Relaxed structures: PuOsB4

Films of PuOsB4 with (010) faces were cut to different thicknesses. Each has the bulk's composition, and bare surfaces. Indices refer to the conventional cell of the ordered crystal (Cmmm). The in-plane lattice was held at the bulk's, and all atoms relaxed.

PuOsB4 (Cmmm), spin-polarized, not the ground state, relaxed in PBEsol:
{"group": "Cmmm", "cell": {"a": 7.326, "b": 9.385, "c": 3.49}, "sites": [["B", "4h", 0.1225, 0.5, 0.5], ["B", "4j", 0, 0.0928, 0.5], ["B", "8q", 0.2225, 0.1586, 0.5], ["Os", "4g", 0.1839, 0, 0], ["Pu", "4i", 0, 0.3001, 0]]}

PuOsB4 (Cmmm), spin-polarized, not the ground state, relaxed in LDA:
{"group": "Cmmm", "cell": {"a": 7.27, "b": 9.315, "c": 3.471}, "sites": [["B", "4h", 0.1221, 0.5, 0.5], ["B", "4j", 0, 0.0928, 0.5], ["B", "8q", 0.2225, 0.1588, 0.5], ["Os", "4g", 0.1843, 0, 0], ["Pu", "4i", 0, 0.3001, 0]]}

PuOsB4 (Cmmm), spin-polarized, not the ground state, relaxed in r2SCAN:
{"group": "Cmmm", "cell": {"a": 7.4, "b": 9.467, "c": 3.548}, "sites": [["B", "4h", 0.1251, 0.5, 0.5], ["B", "4j", 0, 0.0913, 0.5], ["B", "8q", 0.2206, 0.1577, 0.5], ["Os", "4g", 0.1854, 0, 0], ["Pu", "4i", 0, 0.3003, 0]]}

The (010) surface of PuOsB4 (Cmmm), 4.7 Å film, spin-polarized, not the ground state, relaxed in PBEsol:
12
Lattice="3.4899 0 0 0 7.3261 0 0 0 16.7521" pbc="T T F"
Pu 0 0 6.53
B 1.745 1.961 6.991
B 1.745 5.365 6.991
B 1.745 3.663 7.426
B 1.745 0.878 8.376
Os 0 2.358 8.376
Os 0 4.968 8.376
B 1.745 6.448 8.376
B 1.745 3.663 9.326
B 1.745 1.961 9.761
B 1.745 5.365 9.761
Pu 0 0 10.222

The (010) surface of PuOsB4 (Cmmm), 4.7 Å film, spin-polarized, not the ground state, relaxed in LDA:
12
Lattice="3.4707 0 0 0 7.2697 0 0 0 16.7521" pbc="T T F"
Pu 0 0 6.548
B 1.735 1.944 7.002
B 1.735 5.326 7.002
B 1.735 3.635 7.435
B 1.735 0.871 8.376
Os 0 2.335 8.376
Os 0 4.935 8.376
B 1.735 6.399 8.376
B 1.735 3.635 9.317
B 1.735 1.944 9.75
B 1.735 5.326 9.75
Pu 0 0 10.204

The (010) surface of PuOsB4 (Cmmm), 4.7 Å film, spin-polarized, not the ground state, relaxed in r2SCAN:
12
Lattice="3.5484 0 0 0 7.3996 0 0 0 16.7521" pbc="T T F"
Pu 0 0 6.501
B 1.774 2.001 7.006
B 1.774 5.399 7.006
B 1.774 3.7 7.432
B 1.774 0.891 8.376
Os 0 2.384 8.376
Os 0 5.016 8.376
B 1.774 6.509 8.376
B 1.774 3.7 9.32
B 1.774 2.001 9.746
B 1.774 5.399 9.746
Pu 0 0 10.251

The (010) surface of PuOsB4 (Cmmm), 9.4 Å film, spin-polarized, not the ground state, relaxed in PBEsol:
24
Lattice="3.4899 0 0 0 7.3261 0 0 0 21.4447" pbc="T T F"
Pu 0 0 6.524
B 1.745 1.946 6.997
B 1.745 5.38 6.997
B 1.745 3.663 7.406
B 1.745 0.891 8.41
Os 0 2.324 8.361
Os 0 5.002 8.361
B 1.745 6.436 8.41
B 1.745 3.663 9.212
B 1.745 2.04 9.868
B 1.745 5.286 9.868
Pu 0 0 10.251
Pu 0 3.663 11.194
B 1.745 1.623 11.577
B 1.745 5.703 11.577
B 1.745 0 12.232
B 1.745 2.772 13.035
B 1.745 4.554 13.035
Os 0 1.339 13.084
Os 0 5.987 13.084
B 1.745 0 14.039
B 1.745 1.717 14.448
B 1.745 5.61 14.448
Pu 0 3.663 14.921

The (010) surface of PuOsB4 (Cmmm), 9.4 Å film, spin-polarized, not the ground state, relaxed in LDA:
24
Lattice="3.4707 0 0 0 7.2697 0 0 0 21.4447" pbc="T T F"
Pu 0 0 6.559
B 1.735 1.929 7.027
B 1.735 5.341 7.027
B 1.735 3.635 7.429
B 1.735 0.883 8.429
Os 0 2.303 8.378
Os 0 4.966 8.378
B 1.735 6.387 8.429
B 1.735 3.635 9.223
B 1.735 2.024 9.876
B 1.735 5.246 9.876
Pu 0 0 10.254
Pu 0 3.635 11.191
B 1.735 1.611 11.569
B 1.735 5.658 11.569
B 1.735 0 12.221
B 1.735 2.752 13.016
B 1.735 4.517 13.016
Os 0 1.332 13.067
Os 0 5.938 13.067
B 1.735 0 14.015
B 1.735 1.706 14.418
B 1.735 5.564 14.418
Pu 0 3.635 14.886

The (010) surface of PuOsB4 (Cmmm), 9.4 Å film, spin-polarized, not the ground state, relaxed in r2SCAN:
24
Lattice="3.5484 0 0 0 7.3996 0 0 0 21.4447" pbc="T T F"
Pu 0 0 6.468
B 1.774 1.985 6.985
B 1.774 5.415 6.985
B 1.774 3.7 7.39
Os 0 2.346 8.333
Os 0 5.053 8.333
B 1.774 0.909 8.393
B 1.774 6.49 8.393
B 1.774 3.7 9.19
B 1.774 2.068 9.854
B 1.774 5.332 9.854
Pu 0 0 10.246
Pu 0 3.7 11.199
B 1.774 1.632 11.591
B 1.774 5.767 11.591
B 1.774 0 12.254
Os 0 1.354 13.112
B 1.774 2.79 13.052
B 1.774 4.609 13.052
Os 0 6.046 13.112
B 1.774 0 14.054
B 1.774 1.715 14.46
B 1.774 5.685 14.46
Pu 0 3.7 14.976

The (010) surface of PuOsB4 (Cmmm), 14.1 Å film, spin-polarized, not the ground state, relaxed in PBEsol:
36
Lattice="3.4899 0 0 0 7.3261 0 0 0 26.1373" pbc="T T F"
Pu 0 0 6.522
B 1.745 1.946 6.997
B 1.745 5.38 6.997
B 1.745 3.663 7.403
B 1.745 0.891 8.41
Os 0 2.324 8.361
Os 0 5.002 8.361
B 1.745 6.435 8.41
B 1.745 3.663 9.21
B 1.745 2.041 9.869
B 1.745 5.285 9.869
Pu 0 0 10.244
Pu 0 3.663 11.186
B 1.745 1.631 11.584
B 1.745 5.695 11.584
B 1.745 0 12.198
Os 0 1.349 13.069
B 1.745 2.767 13.069
B 1.745 4.559 13.069
Os 0 5.977 13.069
B 1.745 0 13.94
B 1.745 1.631 14.554
B 1.745 5.695 14.554
Pu 0 3.663 14.952
Pu 0 0 15.894
B 1.745 2.041 16.268
B 1.745 5.285 16.268
B 1.745 3.663 16.927
B 1.745 0.891 17.727
B 1.745 6.435 17.727
Os 0 2.324 17.776
Os 0 5.002 17.776
B 1.745 3.663 18.734
B 1.745 1.946 19.141
B 1.745 5.38 19.141
Pu 0 0 19.615

The (010) surface of PuOsB4 (Cmmm), 14.1 Å film, spin-polarized, not the ground state, relaxed in LDA:
36
Lattice="3.4707 0 0 0 7.2697 0 0 0 26.1373" pbc="T T F"
Pu 0 0 6.575
B 1.735 1.928 7.045
B 1.735 5.342 7.045
B 1.735 3.635 7.447
B 1.735 0.882 8.446
Os 0 2.303 8.394
Os 0 4.967 8.394
B 1.735 6.387 8.446
B 1.735 3.635 9.239
B 1.735 2.026 9.895
B 1.735 5.244 9.895
Pu 0 0 10.265
Pu 0 3.635 11.199
B 1.735 1.619 11.593
B 1.735 5.651 11.593
B 1.735 0 12.204
Os 0 1.341 13.069
B 1.735 2.748 13.069
B 1.735 4.521 13.069
Os 0 5.928 13.069
B 1.735 0 13.933
B 1.735 1.619 14.544
B 1.735 5.651 14.544
Pu 0 3.635 14.938
Pu 0 0 15.872
B 1.735 2.026 16.242
B 1.735 5.244 16.242
B 1.735 3.635 16.898
B 1.735 0.882 17.691
Os 0 2.303 17.743
Os 0 4.967 17.743
B 1.735 6.387 17.691
B 1.735 3.635 18.69
B 1.735 1.928 19.093
B 1.735 5.342 19.093
Pu 0 0 19.562
